Relaxed structures: Cd3ZnS2Se2

In Cd3ZnS2Se2, every Zn atom was replaced by Be or Mg. Each began in the structure of Cd3ZnS2Se2, and the atoms and the lattice relaxed within its symmetry.

Cd3ZnS2Se2 (Cmm2), relaxed in r2SCAN+D3(BJ) (GPAW):
{"group": "Cmm2", "cell": {"a": 8.238, "b": 8.302, "c": 5.844}, "sites": [["Cd", "2b", 0, 0.5, 0.0083], ["Cd", "4c", 0.25, 0.25, 0.487], ["S", "4d", 0.2368, 0, 0.2375], ["Se", "4e", 0, 0.2365, 0.7639], ["Zn", "2a", 0, 0, 0.0149]]}

Cd3MgS2Se2 (Cmm2), relaxed in r2SCAN+D3(BJ) (GPAW):
{"group": "Cmm2", "cell": {"a": 8.364, "b": 8.382, "c": 5.916}, "sites": [["Cd", "2b", 0, 0.5, 0.0088], ["Cd", "4c", 0.25, 0.25, 0.4878], ["Mg", "2a", 0, 0, 0.0159], ["S", "4d", 0.2447, 0, 0.244], ["Se", "4e", 0, 0.2432, 0.7558]]}
